Cubic Mn4Al13Si4 from first principles

The starting structure is that of Cr4Al13Si4 (F-43m), with Cr replaced by Mn.

Method
VASP relaxed the atoms and the lattice in PBE, with PBE PAW potentials (Al, Si, Mn_pv), a 520 eV cutoff, Gaussian smearing of 0.1 eV and 4×4×4 k-points along the computed cell's own vectors. The spins are collinear and spin–orbit coupling is left out, so no moment has an orbital part. An atom's moment is the part within a sphere round it, so the atoms' moments needn't add up to the cell's. In a test, a search of spin orders like the one below ended with antiparallel spins for three in four known antiferromagnets, and with parallel ones for seven in eight ferromagnets.

Computing times, on virtual CPUs of a shared Intel Xeon server
Method | k-points | Work | Runs | Total CPU time
PBE (VASP) | 4×4×4 | 1 cell of 21 atoms, relaxed | 4 | 57 min
A total includes any relaxation, mostly from another method's geometry, and further runs for band edges, spin states, other properties or references, whose cells and meshes can differ.

The PBE formation energy is against the pure elements, each relaxed by the same method, and has no fitted corrections. In a test on known compounds, such values lay typically 0.05 eV per atom from measured enthalpies, and over 0.18 in one case of ten. It doesn't show whether the crystal is stable against other compounds.

Results
Property | Method and value
Net spin moment of the 21-atom cell | PBE gives 1.48 μB
Formation energy | PBE gives −0.224 eV/atom
Volume | PBE gives 14.98 Å³ per atom

In PBE the state given has parallel spins, and no gap or one of under 0.1 eV. Its spins started with sizes of 4 μB on Mn. The crystal was first relaxed from a start with parallel spins, and two other patterns of signs were then tried at that geometry. The first state is the one given. The nearest other had no atom with a moment of 0.1 μB or more, with a net moment of 0.00 μB for this cell, and lay 11 meV per atom of Mn above it. An order that wasn't tried may lie lower. The relaxation kept the symmetry of the atoms and their starting spins. Any distortions of under 0.02 Å were then averaged out.

Structure
The crystal is cubic, F-43m (No. 216), with a = 10.797 Å. These and the sites are of the conventional cell, and the computed one has 21 atoms.

Element | Site | Position | Spin moment in PBE (μB)
Al | 4c | 1/4, 1/4, 1/4 | −0.01
Al | 24g | 0.0556, 1/4, 3/4 | −0.01
Al | 24f | 0, 0, 0.3112 | 0.00
Si | 16e | 0.1206, 0.1206, 0.1206 | −0.01
Mn | 16e | 0.0933, 0.0933, 0.9067 | 0.41